Relaxed structures: SrAl2TiO6

Hydrostatic pressure was applied to SrAl2TiO6. The atoms and the lattice relaxed at each pressure.

SrAl2TiO6 (R32), unstable to distortion according to a learned potential, relaxed in vdW-DF (SIESTA):
{"group": "R32", "cell": {"a": 5.296, "c": 13.286}, "sites": [["Al", "6c", 0, 0, 0.2424], ["O", "9d", 0, 0.3644, 0], ["O", "9e", 0, 0.552, 0.5], ["Sr", "3b", 0, 0, 0.5], ["Ti", "3a", 0, 0, 0]]}

SrAl2TiO6 (R32), at 1.5 GPa, relaxed in r2SCAN (VASP):
{"group": "R32", "cell": {"a": 5.181, "c": 12.886}, "sites": [["Al", "6c", 0, 0, 0.2444], ["O", "9d", 0, 0.3689, 0], ["O", "9e", 0, 0.5511, 0.5], ["Sr", "3b", 0, 0, 0.5], ["Ti", "3a", 0, 0, 0]]}

SrAl2TiO6 (R32), at 1.5 GPa, relaxed in PBEsol (VASP):
{"group": "R32", "cell": {"a": 5.179, "c": 12.855}, "sites": [["Al", "6c", 0, 0, 0.2449], ["O", "9d", 0, 0.3678, 0], ["O", "9e", 0, 0.5525, 0.5], ["Sr", "3b", 0, 0, 0.5], ["Ti", "3a", 0, 0, 0]]}

SrAl2TiO6 (R32), at 1.5 GPa, relaxed in vdW-DF (SIESTA):
{"group": "R32", "cell": {"a": 5.281, "c": 13.218}, "sites": [["Al", "6c", 0, 0, 0.2429], ["O", "9d", 0, 0.3656, 0], ["O", "9e", 0, 0.5519, 0.5], ["Sr", "3b", 0, 0, 0.5], ["Ti", "3a", 0, 0, 0]]}

SrAl2TiO6 (R32), at 3 GPa, relaxed in r2SCAN (VASP):
{"group": "R32", "cell": {"a": 5.169, "c": 12.837}, "sites": [["Al", "6c", 0, 0, 0.2447], ["O", "9d", 0, 0.3697, 0], ["O", "9e", 0, 0.5511, 0.5], ["Sr", "3b", 0, 0, 0.5], ["Ti", "3a", 0, 0, 0]]}

SrAl2TiO6 (R32), at 3 GPa, relaxed in PBEsol (VASP):
{"group": "R32", "cell": {"a": 5.168, "c": 12.804}, "sites": [["Al", "6c", 0, 0, 0.2452], ["O", "9d", 0, 0.3686, 0], ["O", "9e", 0, 0.5524, 0.5], ["Sr", "3b", 0, 0, 0.5], ["Ti", "3a", 0, 0, 0]]}

SrAl2TiO6 (R32), at 3 GPa, relaxed in vdW-DF (SIESTA):
{"group": "R32", "cell": {"a": 5.267, "c": 13.151}, "sites": [["Al", "6c", 0, 0, 0.2433], ["O", "9d", 0, 0.3667, 0], ["O", "9e", 0, 0.5518, 0.5], ["Sr", "3b", 0, 0, 0.5], ["Ti", "3a", 0, 0, 0]]}

SrAl2TiO6 (R32), at 6 GPa, relaxed in r2SCAN (VASP):
{"group": "R32", "cell": {"a": 5.148, "c": 12.745}, "sites": [["Al", "6c", 0, 0, 0.2452], ["O", "9d", 0, 0.3711, 0], ["O", "9e", 0, 0.5509, 0.5], ["Sr", "3b", 0, 0, 0.5], ["Ti", "3a", 0, 0, 0]]}

SrAl2TiO6 (R32), at 6 GPa, relaxed in PBEsol (VASP):
{"group": "R32", "cell": {"a": 5.145, "c": 12.709}, "sites": [["Al", "6c", 0, 0, 0.2458], ["O", "9d", 0, 0.37, 0], ["O", "9e", 0, 0.5522, 0.5], ["Sr", "3b", 0, 0, 0.5], ["Ti", "3a", 0, 0, 0]]}

SrAl2TiO6 (R32), at 6 GPa, relaxed in vdW-DF (SIESTA):
{"group": "R32", "cell": {"a": 5.239, "c": 13.039}, "sites": [["Al", "6c", 0, 0, 0.2441], ["O", "9d", 0, 0.3687, 0], ["O", "9e", 0, 0.5515, 0.5], ["Sr", "3b", 0, 0, 0.5], ["Ti", "3a", 0, 0, 0]]}
